Monoclinic Sc4SbTe3 from first principles

Sc4SbTe3 was modelled from Sc4SbTe3 (I4/mmm) by rearranging the Sb and Te atoms into a pattern of space group P2/c.

How was it computed?
The geometry is from PBEsol (VASP, 450 eV cutoff) under symmetry constraints. Single-point runs followed with the hybrid HSE06 (VASP). Values from the machine-learned potential MACE-MPA-0 follow a separate relaxation.

Computing times, on virtual CPUs of a shared AMD EPYC server
Method | k-points | One run
PBEsol (VASP) | 5×5×4 | 3 min on 12 CPUs
r2SCAN (VASP) | 5×5×4 | 5.8 min on 12 CPUs
MS-B86bl (VASP) | 5×5×4 | 5.2 min on 12 CPUs
HSE06 (VASP) | 6×6×4 | 3.6 h on 16 CPUs
MACE-MPA-0 | n/a | under 1 s on 1 CPU
One run is the wall time to compute the 16-atom cell from scratch, at fixed geometry with those k-points, plus any analysis of its bands, orbitals and charges, which differs between methods. HSE06 (VASP) takes its exact exchange from every second k-point along each axis.

HSE06 tends to make a metal's bands too wide and its moments too large, so a GGA is often nearer to measurement. The density of states is a broadened average over interpolated bands, and can be 20% or more from the value at the Fermi level itself. The k-mesh alone can make changes of about 3% in the density of states, so its trend here is hardly resolved.

Where are the atoms?
The crystal is monoclinic (P2/c). Its primitive cell in POSCAR format:
Sc4SbTe3
1.0
-2.9127 2.9127 -5.8176
2.9089 -2.9089 -5.8137
-5.801 -5.801 0
Sc Sb Te
8 2 6
Direct
0.2415 0.7486 0.7533
0.7563 0.2432 0.2455
0.7585 0.2514 0.7533
0.2437 0.7568 0.2455
0.7585 0.7514 0.9967
0.2437 0.2568 0.5045
0.2415 0.2486 0.9967
0.7563 0.7432 0.5045
0 0 0.9986
0 0.5 0.7514
0.5 0.5 0.4982
0.5 0.5 0.0011
0 0 0.5004
0.5 0 0.2518
0.5 0 0.7489
0 0.5 0.2496

What is known of its stability?
At 0 K, MACE-MPA-0 finds no imaginary vibration at the zone centre.

What does the calculation predict?
Property | Method and value
Formation energy (eV/atom) | PBEsol gives −1.132, MACE-MPA-0 gives −1.102
Volume per atom (Å³) | PBEsol gives 24.55, MACE-MPA-0 gives 25.76
Bulk modulus (GPa) | MACE-MPA-0 gives 58
Density of states within 0.4 eV of E_F (states/eV per atom) | PBEsol gives 0.65, HSE06 gives 0.49

It has no band gap in PBEsol, and the states at the Fermi level are mainly Sc d. It has none in HSE06 either.